Crystal record: Mn6FeO8 (C2/m)

The starting structure is that of Cu6MnO8 (Fm-3m), with Mn replaced by Fe, and Cu replaced by Mn.

VASP relaxed the atoms and the lattice in PBE+U, with PBE PAW potentials (O, Mn_pv, Fe_pv), a 520 eV cutoff, Gaussian smearing of 0.05 eV, U = 3.9 eV on Mn d, U = 5.3 eV on Fe d and 4×4×4 k-points along the computed cell's own vectors. r2SCAN was run once at that geometry, with no U, from the same starting spins. The spins are collinear and spin–orbit coupling is left out, so no moment has an orbital part. An atom's moment is the part within a sphere round it, so the atoms' moments needn't add up to the cell's. In a test, such moments on V to Ni lay typically 0.2 to 0.4 μB from measured ordered moments. In a test, a search of spin orders like the one below ended with antiparallel spins for three in four known antiferromagnets, and with parallel ones for seven in eight ferromagnets.

Computing times, on virtual CPUs of a shared Intel Xeon server
Method | k-points | Work | Runs | Total CPU time
PBE+U (VASP) | 4×4×4 | 1 cell of 15 atoms, relaxed | 39 | 20 h
r2SCAN (VASP) | 4×4×4 | 1 cell of 15 atoms, fixed geometry | 1 | 2.2 h
A total includes any relaxation, mostly from another method's geometry, and further runs for band edges, spin states, other properties or references, whose cells and meshes can differ.

In a metal, r2SCAN tends to overstate moments. The PBE+U formation energy is against the pure elements, each relaxed by the same method but with no U on Mn or Fe. It includes the fitted corrections of Wang et al. (2021) that the Materials Project uses: −0.687 eV for each O, −1.668 eV for each Mn and −2.256 eV for each Fe. In a test on known compounds, such values lay typically 0.05 eV per atom from measured enthalpies, and over 0.18 in one case of ten. It doesn't show whether the crystal is stable against other compounds.

The crystal is monoclinic (C2/m). Its 15-atom cell in extended XYZ format, in Å:
15
Lattice="0 4.7988 4.8636 4.7113 0.015 4.8485 4.7113 4.7838 0.0151" pbc="T T T"
O 1.331 3.33 3.472
O 1.331 1.454 1.363
O 3.336 1.327 3.577
O 3.336 3.457 1.257
O 6.092 8.256 6.121
O 6.092 6.126 8.441
O 8.097 8.129 8.336
O 8.097 6.253 6.226
Mn 4.714 2.407 7.266
Mn 2.358 2.4 4.842
Mn 7.069 4.799 7.273
Mn 2.358 4.799 7.273
Mn 7.069 7.198 9.705
Mn 4.714 7.191 7.281
Fe 4.714 4.807 9.698

Spin moments in μB, in the same order of atoms:
PBE+U: −0.04 −0.04 −0.02 −0.02 −0.02 −0.02 −0.04 −0.04 3.98 3.93 4.42 4.42 3.93 −4.51 3.79
r2SCAN: 0.03 0.03 0.03 0.03 0.03 0.03 0.03 0.03 3.61 3.72 4.22 4.22 3.72 −4.36 3.82

Net spin moment of the 15-atom cell: PBE+U gives 20.17 μB, r2SCAN gives 19.76 μB
Formation energy: PBE+U gives −1.682 eV/atom
Volume: PBE+U gives 14.57 Å³ per atom

In PBE+U the state given has antiparallel spins that don't cancel, and no gap or one of under 0.1 eV. Its spins started with sizes of 5 μB on Mn and 5 μB on Fe. The crystal was first relaxed from a start with parallel spins, and two other patterns of signs were then tried at that geometry. The lower lay 6 meV per atom of Fe or Mn below the first state, so it was relaxed in its turn and was taken further. The first had parallel spins, with a net moment of 31.95 μB for this cell. So small a difference leaves the true order open. While the symmetry was kept, the lowest of these states had partly filled d levels and no gap. So it was relaxed again with no symmetry, which lets the d orbitals fill otherwise. That lowered it by 5 meV per atom, and gave the structure and values here. The orders weren't compared again. Any distortions of under 0.02 Å were then averaged out. The crystal started in the space group Fm-3m and ended in C2/m. That change may belong to this one state at 0 K, and need not be seen in a sample.